Relaxed structures: Ti2NbCo

In Ti2NbCo, a fraction x of the Co atoms was replaced by Fe. Every composition used one cell of 12 atoms with 3 of these sites, and the atoms and the lattice relaxed.

Ti2NbCo (Cmmm), relaxed in PBEsol:
{"group": "Cmmm", "cell": {"a": 4.242, "b": 4.25, "c": 6.549}, "sites": [["Co", "2c", 0, 0.5, 0.5], ["Nb", "2b", 0, 0.5, 0], ["Ti", "4k", 0, 0, 0.2803]]}

Ti6Nb3FeCo2 (Cmmm), spin-polarized, relaxed in r2SCAN (doubtful):
{"group": "Cmmm", "cell": {"a": 4.229, "b": 12.679, "c": 6.908}, "sites": [["Co", "4j", 0, 0.1673, 0.5], ["Fe", "2c", 0, 0.5, 0.5], ["Nb", "2b", 0, 0.5, 0], ["Nb", "4i", 0, 0.1669, 0], ["Ti", "4k", 0, 0, 0.2877], ["Ti", "8n", 0, 0.3343, 0.2864]]}

Ti6Nb3Fe2Co (Cmmm), spin-polarized, relaxed in r2SCAN (doubtful):
{"group": "Cmmm", "cell": {"a": 4.237, "b": 12.702, "c": 6.866}, "sites": [["Co", "2d", 0, 0, 0.5], ["Fe", "4j", 0, 0.3339, 0.5], ["Nb", "2a", 0, 0, 0], ["Nb", "4i", 0, 0.3337, 0], ["Ti", "4l", 0, 0.5, 0.2876], ["Ti", "8n", 0, 0.1676, 0.2885]]}

Ti2NbFe (Cmmm), relaxed in PBEsol:
{"group": "Cmmm", "cell": {"a": 4.169, "b": 4.182, "c": 6.751}, "sites": [["Fe", "2c", 0, 0.5, 0.5], ["Nb", "2b", 0, 0.5, 0], ["Ti", "4k", 0, 0, 0.2867]]}

Ti2NbFe (Cmmm), relaxed in r2SCAN:
{"group": "Cmmm", "cell": {"a": 4.193, "b": 4.195, "c": 6.892}, "sites": [["Fe", "2c", 0, 0.5, 0.5], ["Nb", "2b", 0, 0.5, 0], ["Ti", "4k", 0, 0, 0.2895]]}

Ti2NbFe (started in Cmmm), relaxed in HSE06:
{"group": "P4/mmm", "cell": {"a": 2.954, "c": 6.907}, "sites": [["Fe", "1d", 0.5, 0.5, 0.5], ["Nb", "1c", 0.5, 0.5, 0], ["Ti", "2g", 0, 0, 0.2904]]}
